Relaxed structures: Mo2S3Se

The amount of P in Mo2S3Se was varied, by putting it in place of one S atom (site 1 of 3) in cells of 24 and 12 atoms. In each cell the atoms and the lattice relaxed.

P substituting for S (site 1 of 3) in Mo2S3Se (P3m1), 16.7% P, relaxed in PBE+D3(BJ) (VASP):
12
Lattice="3.1808 0 0 -1.5904 2.7546 0 0 0 24.0248" pbc="T T T"
S 0 1.836 1.477
Mo 1.59 0.918 3.012
Se 0 1.836 4.747
P 1.59 0.918 7.381
Mo 0 1.836 8.989
S 1.59 0.918 10.536
S 0 1.836 13.318
Mo 1.59 0.918 14.851
Se 0 1.836 16.577
S 1.59 0.918 19.533
Mo 0 1.836 21.086
S 1.59 0.918 22.641
